SiGe11 (C222)

This crystal was built from SnGe11 (C222; itself made from Ge by substitution) by replacing Sn by Si.

Method
Structure relaxed by r2SCAN in the program VASP. Also run on that structure: the hybrid HSE06 (VASP). Relaxed separately: PBEsol (GPAW) and the machine-learned potential SevenNet-0.

Computing times, on virtual CPUs of a shared AMD EPYC server
Method | k-points | One run
r2SCAN (VASP) | 6×6×6 | not given
r2SCAN (GPAW) | 6×6×6 | 21 min on 8 CPUs
PBEsol (GPAW) | 6×6×6 | 4.3 min on 4 CPUs
HSE06 (VASP) | 3×3×3 | not given
SevenNet-0 | n/a | under 1 s on 1 CPU
One run is the wall time to compute the 12-atom cell from scratch, at fixed geometry with those k-points, plus any analysis of its bands, orbitals and charges, which differs between methods.

Structure
The crystal is orthorhombic (C222). Its primitive cell in extended XYZ format, in Å:
12
Lattice="0 -2.826 -8.476 0 -2.826 8.476 -5.6524 0 0" pbc="T T T"
Ge -4.25 -1.413 4.238
Ge 0 -2.826 5.666
Ge -4.218 -1.394 -1.392
Ge 0 -2.826 0
Ge -4.218 -4.258 1.392
Ge 0 -2.826 -5.666
Ge -1.403 -1.413 -4.238
Ge -2.826 -2.826 -2.823
Ge -1.435 -4.258 -1.392
Ge -1.435 -1.394 1.392
Ge -2.826 -2.826 2.823
Si -2.826 0 0

Si has 4 Ge at 2.41 Å.

Stability
At 0 K, SevenNet-0 finds no imaginary vibration in a supercell of 24 atoms.

Properties
Property | Method and value
Band gap (eV) | r2SCAN gives 0.45, HSE06 gives 0.84, PBEsol gives 0.13
Formation energy (eV/atom) | r2SCAN gives 0.003, PBEsol gives 0.004, SevenNet-0 gives −0.006
Volume per atom (Å³) | r2SCAN gives 22.57, PBEsol gives 22.71, SevenNet-0 gives 23.36
Bulk modulus (GPa) | SevenNet-0 gives 48
Harmonic-mean electron mass (m_e) | r2SCAN gives 0.117
Harmonic-mean hole mass (m_e) | r2SCAN gives 0.07

In r2SCAN the gap is indirect; the valence edge is mainly Ge p; the conduction edge is mainly Ge s. The tight-binding model GFN1-xTB disagrees on the bulk modulus, giving 69 GPa.